Relaxed structures: GeSi2N4

Biaxial strain was applied to GeSi2N4 in the (001) plane. Positive strain is tensile. Indices refer to the conventional cell of the ordered crystal (Pm). On the hexagonal axes of the simpler crystal in which Si and Ge aren't told apart, (001) is of the type {10-10}. The atoms and the rest of the lattice relaxed, so that the only stress is the imposed one.

GeSi2N4 (Pm), +1% biaxial strain in the (001) plane, relaxed in PBE (VASP):
{"group": "Pm", "cell": {"a": 7.792, "b": 3.014, "c": 7.816, "beta": 119.5}, "sites": [["Ge", "1b", 0.2288, 0.5, 0.4024], ["Ge", "1b", 0.5978, 0.5, 0.8284], ["N", "1a", 0.0309, 0, 0.7071], ["N", "1a", 0.2995, 0, 0.3184], ["N", "1a", 0.6654, 0, 0.3323], ["N", "1a", 0.6819, 0, 0.9807], ["N", "1b", 0.3268, 0.5, 0.6712], ["N", "1b", 0.3344, 0.5, 0.0311], ["N", "1b", 0.7012, 0.5, 0.6577], ["N", "1b", 0.9575, 0.5, 0.3009], ["Si", "1a", 0.4099, 0, 0.1715], ["Si", "1a", 0.7699, 0, 0.5896], ["Si", "1a", 0.8236, 0, 0.2349], ["Si", "1b", 0.1723, 0.5, 0.7738]]}

GeSi2N4 (Pm), +2% biaxial strain in the (001) plane, relaxed in PBE (VASP):
{"group": "Pm", "cell": {"a": 7.77, "b": 3.044, "c": 7.794, "beta": 118.64}, "sites": [["Ge", "1b", 0.2288, 0.5, 0.4034], ["Ge", "1b", 0.5962, 0.5, 0.8274], ["N", "1a", 0.0311, 0, 0.71], ["N", "1a", 0.301, 0, 0.3212], ["N", "1a", 0.6663, 0, 0.3317], ["N", "1a", 0.6803, 0, 0.9784], ["N", "1b", 0.326, 0.5, 0.672], ["N", "1b", 0.3351, 0.5, 0.0332], ["N", "1b", 0.7007, 0.5, 0.6558], ["N", "1b", 0.9569, 0.5, 0.2964], ["Si", "1a", 0.4116, 0, 0.1729], ["Si", "1a", 0.7702, 0, 0.5889], ["Si", "1a", 0.8239, 0, 0.2314], ["Si", "1b", 0.1719, 0.5, 0.7771]]}

GeSi2N4 (Pm), +3% biaxial strain in the (001) plane, relaxed in PBE (VASP):
{"group": "Pm", "cell": {"a": 7.748, "b": 3.074, "c": 7.773, "beta": 117.78}, "sites": [["Ge", "1b", 0.2286, 0.5, 0.4043], ["Ge", "1b", 0.5947, 0.5, 0.8265], ["N", "1a", 0.0312, 0, 0.713], ["N", "1a", 0.3022, 0, 0.3239], ["N", "1a", 0.6671, 0, 0.3312], ["N", "1a", 0.6789, 0, 0.9763], ["N", "1b", 0.3254, 0.5, 0.6727], ["N", "1b", 0.3358, 0.5, 0.0351], ["N", "1b", 0.7004, 0.5, 0.6541], ["N", "1b", 0.9564, 0.5, 0.2922], ["Si", "1a", 0.4131, 0, 0.1741], ["Si", "1a", 0.7705, 0, 0.5884], ["Si", "1a", 0.8242, 0, 0.228], ["Si", "1b", 0.1716, 0.5, 0.7803]]}

GeSi2N4 (Pm), +3% biaxial strain in the (001) plane, other dimensions held, relaxed in PBE (VASP):
{"group": "Pm", "cell": {"a": 7.873, "b": 3.074, "c": 7.898, "beta": 118.88}, "sites": [["Ge", "1b", 0.2265, 0.5, 0.4029], ["Ge", "1b", 0.5971, 0.5, 0.8261], ["N", "1a", 0.0331, 0, 0.7097], ["N", "1a", 0.2998, 0, 0.3217], ["N", "1a", 0.6659, 0, 0.3319], ["N", "1a", 0.6793, 0, 0.9774], ["N", "1b", 0.3265, 0.5, 0.6719], ["N", "1b", 0.3347, 0.5, 0.0344], ["N", "1b", 0.7038, 0.5, 0.6571], ["N", "1b", 0.9546, 0.5, 0.2951], ["Si", "1a", 0.4106, 0, 0.1746], ["Si", "1a", 0.7725, 0, 0.5895], ["Si", "1a", 0.8213, 0, 0.2301], ["Si", "1b", 0.1742, 0.5, 0.7778]]}
